Crystal record: MgCd4BeSe6 (Cm)

MgCd4BeSe6 was derived from MgCd4ZnSe6 (Cm; itself made from CdSe by substitution) by replacing Zn by Be.

The geometry is from r2SCAN (VASP, 450 eV cutoff) under symmetry constraints. Single-point runs followed with the hybrid HSE06@PBE (GPAW). Values from PBEsol (VASP) follow a separate relaxation.

Computing times, on virtual CPUs of a shared Intel Xeon server
Method | k-points | One run
r2SCAN (VASP) | 6×6×3 | not given
r2SCAN (GPAW) | 6×6×3 | 7.4 min on 6 CPUs
PBEsol (VASP) | 6×6×3 | not given
GLLB-SC (GPAW) | 6×6×3 | 4.7 min on 2 CPUs
HSE06@PBE (GPAW) | 3×3×2 | 3.7 min on 4 CPUs
One run is the wall time to compute the 12-atom cell from scratch, at fixed geometry with those k-points, plus any analysis of its bands, orbitals and charges, which differs between methods.

Monoclinic, Cm (No. 8), with a = 15.522 Å, b = 4.174 Å, c = 10.109 Å, β = 105.6°
Mg 2a (0.4402, 0, 0.8929)
Be 2a (0.7221, 0, 0.9370)
Se 2a (0.8378, 0, 0.8368), 2a (0.2359, 0, 0.0590), 2a (0.5127, 0, 0.1474), 2a (0.9042, 0, 0.4373), 2a (0.1776, 0, 0.4772), 2a (0.5813, 0, 0.7939)
Cd 2a (0.3831, 0, 0.2709), 2a (0.1178, 0, 0.2052), 2a (0.0613, 0, 0.6244), 2a (0.7777, 0, 0.5662)

At 0 K, the machine-learned potential PET-OMAD-S+D3(BJ) finds no imaginary vibration in a supercell of 24 atoms.

Band gap (eV): r2SCAN gives 1.60, HSE06@PBE gives 1.92, PBEsol gives 1.03
Formation energy (eV/atom): r2SCAN gives −0.856, PBEsol gives −0.665
Volume per atom (Å³): r2SCAN gives 26.29, PBEsol gives 25.76
Harmonic-mean electron mass (m_e): r2SCAN gives 0.145, PBEsol gives 0.109
Harmonic-mean hole mass (m_e): r2SCAN gives 0.42, PBEsol gives 0.30

In r2SCAN the gap is direct; the valence edge is mainly Se p; the conduction edge is mainly Cd s and Se s.